Crystal record: Ba4PI4Br (C2/m)

This crystal was built from Ba4PI5 (C2/m) by replacing 20% of the I by Br in an ordered pattern.

Our DFT code relaxed the cell in r2SCAN, with our DFT code's soft PAW datasets, plane waves to 500 eV, Gaussian smearing of 0.02 eV. That geometry also served for the hybrid HSE06 (our DFT code) and the hybrid r2SCAN0 (VASP). A copy was also relaxed with PBEsol (our DFT code).

Computing times, on virtual CPUs of a shared Intel Xeon server
Method | k-points | One run
r2SCAN (our DFT code) | 5×3×5 | 3.5 min on 2 CPUs
PBEsol (our DFT code) | 5×3×5 | 2.1 min on 2 CPUs
r2SCAN0 (VASP) | 3×2×3 | not given
HSE06 (our DFT code) | 3×2×3 | 2.5 min on 2 CPUs
One run is the wall time to compute the 10-atom cell from scratch, at fixed geometry with those k-points, plus any analysis of its bands, orbitals and charges, which differs between methods.

Spin-orbit coupling is left out of the properties listed below, though the crystal holds I. The formation energy's elemental references include the Br2 molecule, the I2 molecule and orthorhombic P. r2SCAN0 is a global hybrid on r2SCAN. r2SCAN0 typically makes a semiconductor's gap 0.7 eV too wide.

data_Ba4PI4Br
_symmetry_space_group_name_H-M 'C2/m'
_symmetry_Int_Tables_number 12
_cell_length_a 21.465
_cell_length_b 4.844
_cell_length_c 9.274
_cell_angle_alpha 90
_cell_angle_beta 105.18
_cell_angle_gamma 90
loop_
_atom_site_label
_atom_site_fract_x
_atom_site_fract_y
_atom_site_fract_z
P1 0 0 0
Br1 0 0 0.5
I1 0.329 0 0.1543
I2 0.3349 0 0.6299
Ba1 0.1556 0 0.1069
Ba2 0.4985 0 0.2395

Property | Method and value
Band gap (eV) | r2SCAN gives 1.96, HSE06 gives 2.39, PBEsol gives 1.55, r2SCAN0 gives 3.26
Formation energy (eV/atom) | r2SCAN gives −2.074, PBEsol gives −1.841
Volume per atom (Å³) | r2SCAN gives 46.53, PBEsol gives 44.08
Mean static permittivity | r2SCAN gives 8.5, PBEsol gives 9.4
Bulk modulus (GPa) | PBEsol gives 15
Harmonic-mean hole mass (m_e) | r2SCAN gives 1.15, PBEsol gives 0.92

In r2SCAN the gap is nearly direct; the valence edge is mainly P p; the conduction edge is mainly Ba d.

At 0 K, r2SCAN finds no imaginary vibration at the zone centre.